Relaxed structures: YFe3B4O12

In YFe3B4O12, one Fe atom in 6 was replaced by Ti, Co or Ni. All runs used one cell of 40 atoms, in which the atoms and the lattice relaxed.

YFe3B4O12 (R32), spin-polarized, not the ground state, relaxed in PBE (VASP):
{"group": "R32", "cell": {"a": 9.64, "c": 7.648}, "sites": [["B", "3a", 0, 0, 0], ["B", "9d", 0, 0.4493, 0], ["Fe", "9e", 0, 0.5485, 0.5], ["O", "9d", 0, 0.5924, 0], ["O", "9d", 0, 0.8565, 0], ["O", "18f", 0.0235, 0.2098, 0.6801], ["Y", "3b", 0, 0, 0.5]]}

Co substituting for Fe in YFe3B4O12 (R32), 1 in 6, spin-polarized, not the ground state, relaxed in PBE (VASP):
{"group": "C2", "cell": {"a": 11.53, "b": 9.556, "c": 7.536, "beta": 103.78}, "sites": [["B", "4c", 0.026, 0.4709, 0.8081], ["B", "4c", 0.0282, 0.9783, 0.2985], ["B", "4c", 0.2456, 0.25, 0.2481], ["B", "4c", 0.2489, 0.301, 0.7508], ["Co", "2a", 0, 0.1953, 0], ["Fe", "2b", 0, 0.7005, 0.5], ["Fe", "4c", 0.2249, 0.0264, 0.9526], ["Fe", "4c", 0.2255, 0.5249, 0.4501], ["O", "4c", 0.015, 0.834, 0.3015], ["O", "4c", 0.0156, 0.3265, 0.8095], ["O", "4c", 0.0413, 0.0461, 0.8527], ["O", "4c", 0.0436, 0.5397, 0.3425], ["O", "4c", 0.1016, 0.0569, 0.4326], ["O", "4c", 0.102, 0.5533, 0.9369], ["O", "4c", 0.1707, 0.1765, 0.1062], ["O", "4c", 0.1794, 0.6768, 0.6116], ["O", "4c", 0.1834, 0.3685, 0.5972], ["O", "4c", 0.1841, 0.8657, 0.0949], ["O", "4c", 0.2479, 0.1571, 0.7487], ["O", "4c", 0.2488, 0.3939, 0.2485], ["Y", "2a", 0, 0.7549, 0], ["Y", "2b", 0, 0.2567, 0.5]]}
